Cd4S3Te (P-4m2)

The starting structure is that of CdS (F-43m), with 1/4 of the S replaced by Te in one ordered arrangement.

Structure relaxed by PBEsol in the program VASP. Also run on that structure: the hybrid PBEsol0 (VASP). Relaxed separately: the machine-learned potential PET-OMat-S+D3(BJ) and r2SCAN (VASP).

Computing times, on virtual CPUs of a shared server
Method | k-points | Work | Runs | Total CPU time
PBEsol (VASP) | 6×6×2 or 7×7×3 | 4 cells of 8 atoms, relaxed, some with phonons and elastic constants | 93 | 2.2 h
r2SCAN (VASP) | 6×6×2 | 2 cells of 8 atoms, relaxed, with phonons | 28 | 2.4 h
PBEsol0 (VASP) | 4×4×1 or 4×4×2 | 4 cells of 8 atoms, fixed geometry | 4 | 67 min
PET-OMat-S+D3(BJ) | n/a | 4 cells of 8 atoms, relaxed, some with phonons and elastic constants | 111 | 0.7 min
This crystal was computed as one of a series. A total includes any relaxation, mostly from another method's geometry, and further runs for band edges, spin states, other properties or references, whose cells and meshes can differ.

Spin-orbit coupling is left out of the properties listed below, though the crystal holds Te. The formation energy's elemental references include the S8 molecule.

data_Cd4S3Te
_symmetry_space_group_name_H-M 'P-4m2'
_symmetry_Int_Tables_number 115
_cell_length_a 4.257
_cell_length_b 4.257
_cell_length_c 11.895
_cell_angle_alpha 90
_cell_angle_beta 90
_cell_angle_gamma 90
loop_
_atom_site_label
_atom_site_fract_x
_atom_site_fract_y
_atom_site_fract_z
S1 0 0 0.2665
S2 0.5 0.5 0.5
Cd1 0 0.5 0.3835
Cd2 0.5 0 0.1487
Te1 0.5 0.5 0

At 0 K, PBEsol finds no imaginary vibration at the zone centre.

Property | Method and value
Band gap (eV) | PBEsol gives 0.48, PBEsol0 gives 2.04, r2SCAN gives 0.97
Formation energy (eV/atom) | PBEsol gives −0.534, PET-OMat-S+D3(BJ) gives −0.580
Volume per atom (Å³) | PBEsol gives 26.94, PET-OMat-S+D3(BJ) gives 27.37, r2SCAN gives 27.67
Bulk modulus (GPa) | PBEsol gives 56, PET-OMat-S+D3(BJ) gives 53
Harmonic-mean electron mass (m_e) | PBEsol gives 0.077
Shear modulus (GPa) | PBEsol gives 16, PET-OMat-S+D3(BJ) gives 14

In PBEsol the gap is direct; the valence edge is mainly Te p and S p; the conduction edge is mainly Cd s and S s. The force field Stillinger-Weber disagrees on the shear modulus, giving 33 GPa.